Relaxed structures: MgRh2Zn

One point defect at a time was put into MgRh2Zn: Rh-on-Mg antisite; Mg-on-Zn antisite. The perfect cell has 32 atoms. Its lattice was held, and the atoms relaxed.

MgRh2Zn (P4/mmm), relaxed in r2SCAN:
{"group": "P4/mmm", "cell": {"a": 4.271, "c": 3.049}, "sites": [["Mg", "1a", 0, 0, 0], ["Rh", "2e", 0, 0.5, 0.5], ["Zn", "1c", 0.5, 0.5, 0]]}

MgRh2Zn (P4/mmm), relaxed in PBEsol:
{"group": "P4/mmm", "cell": {"a": 4.255, "c": 3.04}, "sites": [["Mg", "1a", 0, 0, 0], ["Rh", "2e", 0, 0.5, 0.5], ["Zn", "1c", 0.5, 0.5, 0]]}

MgRh2Zn (P4/mmm), relaxed in r2SCAN+SOC:
{"group": "P4/mmm", "cell": {"a": 4.269, "c": 3.053}, "sites": [["Mg", "1a", 0, 0, 0], ["Rh", "2e", 0, 0.5, 0.5], ["Zn", "1c", 0.5, 0.5, 0]]}

A neutral Rh-on-Mg antisite in MgRh2Zn (P4/mmm), 32-atom cell, relaxed in r2SCAN:
{"group": "I4/mmm", "cell": {"a": 8.542, "c": 12.196}, "sites": [["Mg", "2b", 0, 0, 0.5], ["Mg", "4c", 0, 0.5, 0], ["Mg", "4d", 0, 0.5, 0.25], ["Mg", "4e", 0, 0, 0.2502], ["Rh", "2a", 0, 0, 0], ["Rh", "16n", 0, 0.2473, 0.1235], ["Rh", "16n", 0, 0.252, 0.3737], ["Zn", "8f", 0.25, 0.25, 0.25], ["Zn", "8h", 0.2491, 0.2491, 0.5]]}

A neutral Rh-on-Mg antisite in MgRh2Zn (P4/mmm), 32-atom cell, relaxed in PBEsol:
{"group": "I4/mmm", "cell": {"a": 8.51, "c": 12.16}, "sites": [["Mg", "2b", 0, 0, 0.5], ["Mg", "4c", 0, 0.5, 0], ["Mg", "4d", 0, 0.5, 0.25], ["Mg", "4e", 0, 0, 0.2504], ["Rh", "2a", 0, 0, 0], ["Rh", "16n", 0, 0.2469, 0.1234], ["Rh", "16n", 0, 0.2521, 0.3737], ["Zn", "8f", 0.25, 0.25, 0.25], ["Zn", "8h", 0.2491, 0.2491, 0.5]]}

A neutral Rh-on-Mg antisite in MgRh2Zn (P4/mmm), 32-atom cell, relaxed in r2SCAN+SOC:
{"group": "I4/mmm", "cell": {"a": 8.538, "c": 12.21}, "sites": [["Mg", "2b", 0, 0, 0.5], ["Mg", "4c", 0, 0.5, 0], ["Mg", "4d", 0, 0.5, 0.25], ["Mg", "4e", 0, 0, 0.2502], ["Rh", "2a", 0, 0, 0], ["Rh", "16n", 0, 0.2474, 0.1236], ["Rh", "16n", 0, 0.2521, 0.3737], ["Zn", "8f", 0.25, 0.25, 0.25], ["Zn", "8h", 0.2492, 0.2492, 0.5]]}

A neutral Mg-on-Zn antisite in MgRh2Zn (P4/mmm), 32-atom cell, relaxed in r2SCAN:
{"group": "I4/mmm", "cell": {"a": 8.542, "c": 12.196}, "sites": [["Mg", "2a", 0, 0, 0], ["Mg", "8f", 0.25, 0.25, 0.25], ["Mg", "8h", 0.2498, 0.2498, 0.5], ["Rh", "16n", 0, 0.2489, 0.3749], ["Rh", "16n", 0, 0.2542, 0.1264], ["Zn", "2b", 0, 0, 0.5], ["Zn", "4c", 0, 0.5, 0], ["Zn", "4d", 0, 0.5, 0.25], ["Zn", "4e", 0, 0, 0.2479]]}

A neutral Mg-on-Zn antisite in MgRh2Zn (P4/mmm), 32-atom cell, relaxed in PBEsol:
{"group": "I4/mmm", "cell": {"a": 8.51, "c": 12.16}, "sites": [["Mg", "2b", 0, 0, 0.5], ["Mg", "8f", 0.25, 0.25, 0.25], ["Mg", "8h", 0.2499, 0.2499, 0], ["Rh", "16n", 0, 0.2488, 0.1251], ["Rh", "16n", 0, 0.2545, 0.3734], ["Zn", "2a", 0, 0, 0], ["Zn", "4c", 0, 0.5, 0], ["Zn", "4d", 0, 0.5, 0.25], ["Zn", "4e", 0, 0, 0.2522]]}

A neutral Mg-on-Zn antisite in MgRh2Zn (P4/mmm), 32-atom cell, relaxed in r2SCAN+SOC:
{"group": "I4/mmm", "cell": {"a": 8.538, "c": 12.21}, "sites": [["Mg", "2b", 0, 0, 0.5], ["Mg", "8f", 0.25, 0.25, 0.25], ["Mg", "8h", 0.2498, 0.2498, 0], ["Rh", "16n", 0, 0.2489, 0.1251], ["Rh", "16n", 0, 0.2542, 0.3736], ["Zn", "2a", 0, 0, 0], ["Zn", "4c", 0, 0.5, 0], ["Zn", "4d", 0, 0.5, 0.25], ["Zn", "4e", 0, 0, 0.2521]]}
